Relaxed structures: Sn4SSe7

One point defect at a time was put into a sheet of Sn4SSe7: Sn vacancy (site 4 of 4); S-on-Se antisite (site 4 of 7); Se vacancy (site 7 of 7). The perfect cell has 36 atoms. Its lattice was held, and the atoms relaxed.

A sheet of Sn4SSe7, relaxed in PBE:
36
Lattice="13.3165 0 0 0 11.5568 0 0 0 16.2118" pbc="T T F"
Se 1.118 0 6.541
Se 7.758 0 6.466
Se 4.429 1.926 6.532
Se 11.113 1.926 6.483
Se 1.118 3.852 6.541
Se 7.758 3.852 6.466
Se 4.429 5.778 6.532
Se 11.113 5.778 6.483
Se 1.118 7.705 6.541
Se 7.758 7.705 6.466
Se 4.429 9.631 6.532
Se 11.113 9.631 6.483
Sn 3.339 0 8.144
Sn 9.966 0 8.063
Sn 6.686 1.926 8.089
Sn 13.302 1.926 8.122
Sn 3.339 3.852 8.144
Sn 9.966 3.852 8.063
Sn 6.686 5.778 8.089
Sn 13.302 5.778 8.122
Sn 3.339 7.705 8.144
Sn 9.966 7.705 8.063
Sn 6.686 9.631 8.089
Sn 13.302 9.631 8.122
S 8.878 1.926 9.502
S 8.878 5.778 9.502
S 8.878 9.631 9.502
Se 5.605 0 9.709
Se 12.15 0 9.707
Se 2.213 1.926 9.741
Se 5.605 3.852 9.709
Se 12.15 3.852 9.707
Se 2.213 5.778 9.741
Se 5.605 7.705 9.709
Se 12.15 7.705 9.707
Se 2.213 9.631 9.741

A neutral Sn vacancy (site 4 of 4) in a sheet of Sn4SSe7, 36-atom cell, spin-polarized, relaxed in PBE:
35
Lattice="13.3165 0 0 0 11.5568 0 0 0 16.2118" pbc="T T F"
Se 4.544 1.926 6.41
Se 4.44 5.749 6.361
Se 7.809 7.705 6.393
Se 4.44 9.66 6.361
Se 7.901 0.064 6.525
Se 1.075 0.161 6.496
Se 1.075 3.692 6.496
Se 7.901 3.789 6.525
Se 11.065 5.786 6.533
Se 1.031 7.705 6.454
Se 11.065 9.623 6.533
Se 11.435 1.926 7.1
Sn 0.084 5.627 7.911
Sn 0.084 9.782 7.911
Sn 3.345 0.047 7.987
Sn 3.345 3.805 7.987
Sn 6.669 5.774 7.97
Sn 3.37 7.705 7.97
Sn 6.669 9.635 7.97
Sn 6.739 1.926 8.132
Sn 9.916 7.705 8.136
Sn 10.018 3.903 8.303
Sn 10.018 11.506 8.303
S 8.697 5.813 9.533
S 8.697 9.596 9.533
Se 5.555 3.875 9.628
Se 2.252 5.799 9.56
Se 5.545 7.705 9.565
Se 2.252 9.61 9.56
Se 5.555 11.534 9.628
Se 2.406 1.926 9.66
S 8.876 1.926 9.691
Se 11.992 4.962 10.029
Se 11.879 7.705 9.994
Se 11.992 10.447 10.029

A neutral S-on-Se antisite (site 4 of 7) in a sheet of Sn4SSe7, 36-atom cell, relaxed in PBE:
36
Lattice="13.3165 0 0 0 11.5568 0 0 0 16.2118" pbc="T T F"
Se 1.127 0 6.524
Se 7.756 0 6.471
Se 4.433 1.929 6.545
Se 11.108 1.936 6.467
Se 1.118 3.855 6.548
Se 7.754 3.854 6.482
Se 11.115 5.778 6.494
Se 1.118 7.702 6.548
Se 7.754 7.703 6.482
Se 4.433 9.628 6.545
Se 11.108 9.621 6.467
Se 4.428 5.778 6.553
Sn 9.992 0 8.048
Sn 3.34 0 8.146
Sn 6.694 1.921 8.102
Sn 13.289 1.905 8.107
Sn 9.966 3.852 8.069
Sn 6.681 5.778 8.11
Sn 13.305 5.778 8.133
Sn 9.966 7.704 8.069
Sn 6.694 9.636 8.102
Sn 13.289 9.652 8.107
Sn 3.332 3.847 8.158
Sn 3.332 7.71 8.158
S 12.153 0 9.523
S 8.904 1.911 9.503
S 8.879 5.778 9.514
S 8.904 9.646 9.503
Se 5.604 0 9.72
Se 2.188 1.91 9.741
Se 5.603 3.842 9.724
Se 12.15 3.831 9.707
Se 5.603 7.714 9.724
Se 12.15 7.726 9.707
Se 2.188 9.647 9.741
Se 2.213 5.778 9.756

A neutral Se vacancy (site 7 of 7) in a sheet of Sn4SSe7, 36-atom cell, relaxed in PBE:
35
Lattice="13.3165 0 0 0 11.5568 0 0 0 16.2118" pbc="T T F"
Se 10.944 1.926 6.365
Se 4.479 5.861 6.438
Se 4.479 9.548 6.438
Se 7.719 3.864 6.474
Se 11.12 5.769 6.521
Se 7.799 7.705 6.48
Se 11.12 9.64 6.521
Se 7.719 11.546 6.474
Se 1.127 0.058 6.583
Se 4.384 1.926 6.554
Se 1.127 3.795 6.583
Se 1.121 7.705 6.562
Sn 13.026 1.926 7.897
Sn 3.47 4.034 8.008
Sn 3.47 11.375 8.008
Sn 6.669 1.926 8.13
Sn 9.906 3.876 8.085
Sn 6.723 5.8 8.106
Sn 3.34 7.705 8.143
Sn 9.995 7.705 8.12
Sn 6.723 9.609 8.106
Sn 9.906 11.533 8.085
Sn 13.308 5.778 8.166
Sn 13.308 9.631 8.166
S 8.88 1.926 9.526
S 8.878 5.769 9.561
S 8.878 9.64 9.561
Se 12.178 0.078 9.694
Se 12.178 3.774 9.694
Se 5.601 3.875 9.742
Se 5.597 7.705 9.712
Se 5.601 11.534 9.742
Se 2.252 5.761 9.766
Se 12.181 7.705 9.775
Se 2.252 9.648 9.766
